Monoclinic Sr2Sn4SbAs3 from first principles

This crystal was built from SrSn2Sb2 (R-3m) by replacing 75% of the Sb by As in an ordered pattern.

How was it computed?
Our DFT code relaxed the cell in r2SCAN, with our DFT code's soft PAW datasets, plane waves to 500 eV, Gaussian smearing of 0.02 eV. A copy was also relaxed with PBEsol (our DFT code).

Computing times, on virtual CPUs of a shared AMD EPYC server
Method | k-points | One run
r2SCAN (our DFT code) | 6×3×6 | 2.3 min on 1 CPU
PBEsol (our DFT code) | 6×3×6 | 93 s on 1 CPU
mBEEF (VASP) | 6×3×6 | not given
HSE06 (our DFT code) | 4×2×4 | 2.1 min on 2 CPUs
One run is the wall time to compute the 10-atom cell from scratch, at fixed geometry with those k-points, plus any analysis of its bands, orbitals and charges, which differs between methods. Semilocal runs correct the energies, forces and stresses of HSE06 (our DFT code) for a coarse k-mesh, and a single run's time leaves them out.

Spin-orbit coupling is left out of the properties listed below, though the crystal holds Sb.

Where are the atoms?
The crystal is monoclinic (Cm). Its primitive cell in JSON:
{"lattice_angstrom": [[-4.3115, 0.0, 0.0], [0.0, -7.4605, -0.0055], [2.1557, 1.2503, 9.0881]], "species": ["Sr", "Sr", "Sn", "Sn", "Sn", "Sn", "As", "As", "As", "Sb"], "fractional": [[0.003, 0.9952, 0.006], [0.5068, 0.5081, 0.0136], [0.3094, 0.0866, 0.6188], [0.812, 0.6186, 0.6241], [0.185, 0.3931, 0.37], [0.6843, 0.8978, 0.3686], [0.6101, 0.2042, 0.2201], [0.1119, 0.7035, 0.2238], [0.39, 0.7965, 0.7799], [0.8875, 0.2964, 0.7751]]}

What does the calculation predict?
Band gap (eV): r2SCAN gives 0.11, PBEsol gives 0.00
Formation energy (eV/atom): r2SCAN gives −0.593, PBEsol gives −0.529
Volume per atom (Å³): r2SCAN gives 29.23, PBEsol gives 28.21
Bulk modulus (GPa): PBEsol gives 45

The r2SCAN gap is so narrow that the bands may be crossed or inverted.

What is known of its stability?
At 0 K, r2SCAN finds no imaginary vibration at the zone centre. Its r2SCAN energy of mixing from SrSn2Sb2 and SrSn2As2 in the R-3m structure is +11 meV/atom.